Relaxed structures: CdHgTe2

A uniaxial stress strained CdHgTe2 along [11-20]. Positive strain is tensile. The atoms and the rest of the lattice relaxed, so that the only stress is the imposed one.

CdHgTe2 (P3m1), -1% uniaxial strain along [11-20], relaxed in r2SCAN (VASP):
{"group": "Cm", "cell": {"a": 8.075, "b": 4.594, "c": 7.621, "beta": 90.01}, "sites": [["Cd", "2a", 0.3326, 0, 0.4997], ["Hg", "2a", 0.1674, 0.5, 0.0012], ["Te", "2a", 0.1639, 0.5, 0.3753], ["Te", "2a", 0.336, 0, 0.8737]]}

CdHgTe2 (P3m1), -1% uniaxial strain along [11-20], relaxed in PBEsol (GPAW):
{"group": "Cm", "cell": {"a": 7.984, "b": 4.54, "c": 7.53, "beta": 90.03}, "sites": [["Cd", "2a", 0.3331, 0, 0.4998], ["Hg", "2a", 0.1669, 0.5, 0.0014], ["Te", "2a", 0.1643, 0.5, 0.3759], ["Te", "2a", 0.3358, 0, 0.873]]}

CdHgTe2 (P3m1), -1% uniaxial strain along [11-20], relaxed in PBEsol+D3 (SIESTA):
{"group": "Cm", "cell": {"a": 7.907, "b": 4.498, "c": 7.342, "beta": 90.02}, "sites": [["Cd", "2a", 0.3316, 0, 0.5008], ["Hg", "2a", 0.1684, 0.5, 0.0028], ["Te", "2a", 0.1629, 0.5, 0.6234], ["Te", "2a", 0.3371, 0, 0.123]]}

CdHgTe2 (P3m1), -2% uniaxial strain along [11-20], relaxed in r2SCAN (VASP):
{"group": "Cm", "cell": {"a": 8.112, "b": 4.547, "c": 7.635, "beta": 90.03}, "sites": [["Cd", "2a", 0.3321, 0, 0.5002], ["Hg", "2a", 0.1679, 0.5, 0.0018], ["Te", "2a", 0.1615, 0.5, 0.3748], ["Te", "2a", 0.3385, 0, 0.8732]]}

CdHgTe2 (P3m1), -2% uniaxial strain along [11-20], relaxed in PBEsol (GPAW):
{"group": "Cm", "cell": {"a": 8.021, "b": 4.494, "c": 7.546, "beta": 90.04}, "sites": [["Cd", "2a", 0.3328, 0, 0.5003], ["Hg", "2a", 0.1672, 0.5, 0.0019], ["Te", "2a", 0.1619, 0.5, 0.3753], ["Te", "2a", 0.3381, 0, 0.8724]]}

CdHgTe2 (P3m1), -2% uniaxial strain along [11-20], relaxed in PBEsol+D3 (SIESTA):
{"group": "Cm", "cell": {"a": 7.942, "b": 4.453, "c": 7.363, "beta": 90.02}, "sites": [["Cd", "2a", 0.3309, 0, 0.5001], ["Hg", "2a", 0.1691, 0.5, 0.002], ["Te", "2a", 0.1603, 0.5, 0.6242], ["Te", "2a", 0.3398, 0, 0.1237]]}

CdHgTe2 (P3m1), -3% uniaxial strain along [11-20], relaxed in r2SCAN (VASP):
{"group": "Cm", "cell": {"a": 8.149, "b": 4.501, "c": 7.649, "beta": 90.04}, "sites": [["Cd", "2a", 0.3318, 0, 0.5007], ["Hg", "2a", 0.1682, 0.5, 0.0023], ["Te", "2a", 0.1592, 0.5, 0.3742], ["Te", "2a", 0.3408, 0, 0.8727]]}

CdHgTe2 (P3m1), -3% uniaxial strain along [11-20], relaxed in PBEsol (GPAW):
{"group": "Cm", "cell": {"a": 8.056, "b": 4.448, "c": 7.561, "beta": 90.05}, "sites": [["Cd", "2a", 0.3325, 0, 0.5008], ["Hg", "2a", 0.1674, 0.5, 0.0026], ["Te", "2a", 0.1597, 0.5, 0.3747], ["Te", "2a", 0.3404, 0, 0.8719]]}

CdHgTe2 (P3m1), -3% uniaxial strain along [11-20], relaxed in LDA (VASP):
{"group": "Cm", "cell": {"a": 7.993, "b": 4.411, "c": 7.502, "beta": 90.06}, "sites": [["Cd", "2a", 0.3326, 0, 0.5009], ["Hg", "2a", 0.1674, 0.5, 0.0025], ["Te", "2a", 0.1595, 0.5, 0.3743], ["Te", "2a", 0.3405, 0, 0.8722]]}

CdHgTe2 (P3m1), -3% uniaxial strain along [11-20], relaxed in PBEsol+D3 (SIESTA):
{"group": "Cm", "cell": {"a": 7.979, "b": 4.408, "c": 7.379, "beta": 90.01}, "sites": [["Cd", "2a", 0.331, 0, 0.4995], ["Hg", "2a", 0.169, 0.5, 0.0013], ["Te", "2a", 0.1581, 0.5, 0.6249], ["Te", "2a", 0.3419, 0, 0.1244]]}

CdHgTe2 (P3m1), -3% uniaxial strain along [11-20], other dimensions held, relaxed in r2SCAN (VASP):
{"group": "Cm", "cell": {"a": 8.037, "b": 4.501, "c": 7.606, "beta": 90.0}, "sites": [["Cd", "2a", 0.3318, 0, 0.4991], ["Hg", "2a", 0.1682, 0.5, 0.9974], ["Te", "2a", 0.1609, 0.5, 0.626], ["Te", "2a", 0.3391, 0, 0.1276]]}

CdHgTe2 (P3m1), -3% uniaxial strain along [11-20], other dimensions held, relaxed in PBEsol (GPAW):
{"group": "Cm", "cell": {"a": 7.943, "b": 4.448, "c": 7.516, "beta": 90.0}, "sites": [["Cd", "2a", 0.3326, 0, 0.4991], ["Hg", "2a", 0.1673, 0.5, 0.9972], ["Te", "2a", 0.1616, 0.5, 0.6253], ["Te", "2a", 0.3385, 0, 0.1284]]}

CdHgTe2 (P3m1), -3% uniaxial strain along [11-20], other dimensions held, relaxed in PBEsol+D3 (SIESTA):
{"group": "Cm", "cell": {"a": 7.87, "b": 4.408, "c": 7.322, "beta": 90.0}, "sites": [["Cd", "2a", 0.3293, 0, 0.4996], ["Hg", "2a", 0.1707, 0.5, 0.001], ["Te", "2a", 0.1583, 0.5, 0.6247], ["Te", "2a", 0.3417, 0, 0.1247]]}
